Orthorhombic Mn2InAsO6 from first principles

The starting structure is that of Mg2BiPO6 (Cmcm), with Mg replaced by Mn, Bi replaced by In, and P replaced by As.

Method
VASP relaxed the atoms and the lattice in PBE+U, with PBE PAW potentials (O, Mn_pv, As, In_d), a 520 eV cutoff, Gaussian smearing of 0.05 eV, U = 3.9 eV on Mn d and 3×3×4 k-points along the computed cell's own vectors. r2SCAN was run once at that geometry, with no U, from the same starting spins. The spins are collinear and spin–orbit coupling is left out, so no moment has an orbital part. An atom's moment is the part within a sphere round it, so the atoms' moments needn't add up to the cell's. In a test, such moments on V to Ni lay typically 0.2 to 0.4 μB from measured ordered moments. In a test, a search of spin orders like the one below ended with antiparallel spins for three in four known antiferromagnets, and with parallel ones for seven in eight ferromagnets.

Computing times, on virtual CPUs of a shared Intel Xeon server
Method | k-points | Work | Runs | Total CPU time
PBE+U (VASP) | 3×3×4 | 1 cell of 20 atoms, relaxed | 7 | 85 min
r2SCAN (VASP) | 3×3×4 | 1 cell of 20 atoms, fixed geometry | 1 | 32 min
A total includes any relaxation, mostly from another method's geometry, and further runs for band edges, spin states, other properties or references, whose cells and meshes can differ.

The PBE+U formation energy is against the pure elements, each relaxed by the same method but with no U on Mn. It includes the fitted corrections of Wang et al. (2021) that the Materials Project uses: −0.687 eV for each O and −1.668 eV for each Mn. In a test on known compounds, such values lay typically 0.05 eV per atom from measured enthalpies, and over 0.18 in one case of ten. It doesn't show whether the crystal is stable against other compounds.

Structure
The crystal is orthorhombic (Cmcm). Its 20-atom cell in POSCAR format:
Mn2InAsO6
1.0
4.2175 -6.3482 0
4.2175 6.3482 0
0 0 5.6968
O Mn As In
12 4 2 2
Direct
0.6721 0.6721 0
0.8804 0.1196 0.4996
0.101 0.5597 0.25
0.899 0.4403 0.75
0.6721 0.6721 0.5
0.4403 0.899 0.25
0.3279 0.3279 0
0.3279 0.3279 0.5
0.1196 0.8804 0.9996
0.5597 0.101 0.75
0.8804 0.1196 0.0004
0.1196 0.8804 0.5004
0.0927 0.2893 0.25
0.7107 0.9073 0.25
0.9073 0.7107 0.75
0.2893 0.0927 0.75
0.1986 0.8014 0.25
0.8014 0.1986 0.75
0.4522 0.5478 0.75
0.5478 0.4522 0.25

Spin moments in μB, in the same order of atoms:
PBE+U: 0.00 0.00 0.01 0.01 0.00 −0.01 0.00 0.00 0.00 −0.01 0.00 0.00 4.61 −4.61 4.61 −4.61 0.00 0.00 0.00 0.00
r2SCAN: 0.00 0.00 0.02 0.02 0.00 −0.02 0.00 0.00 0.00 −0.02 0.00 0.00 4.51 −4.51 4.51 −4.51 0.00 0.00 0.00 0.00

Results
Property | Method and value
Net spin moment of the 20-atom cell | PBE+U gives 0.00 μB, r2SCAN gives 0.00 μB
Formation energy | PBE+U gives −1.809 eV/atom
Volume | PBE+U gives 15.25 Å³ per atom

In PBE+U the state given has antiparallel spins that cancel, and a gap at the computed k-points. Its spins started with sizes of 5 μB on Mn. The crystal was first relaxed from a start with parallel spins, and two other patterns of signs were then tried at that geometry. The lower lay 13 meV per atom of Mn below the first state, so it was relaxed in its turn and is the one given. The first had parallel spins, with a net moment of 19.95 μB for this cell. An order that wasn't tried may lie lower. The relaxation kept the symmetry of the atoms and their starting spins. Any distortions of under 0.02 Å were then averaged out.